Relaxed structures: PrN

In PrN, every Pr atom was replaced by Y or Gd. Each began in the structure of PrN, and the atoms and the lattice relaxed within its symmetry.

PrN (Fm-3m), spin-polarized, relaxed in PBEsol (VASP):
{"group": "Fm-3m", "cell": {"a": 4.975}, "sites": [["N", "4a", 0, 0, 0], ["Pr", "4b", 0, 0, 0.5]]}

GdN (Fm-3m), spin-polarized, relaxed in PBEsol (VASP):
{"group": "Fm-3m", "cell": {"a": 4.925}, "sites": [["Gd", "4b", 0, 0, 0.5], ["N", "4a", 0, 0, 0]]}
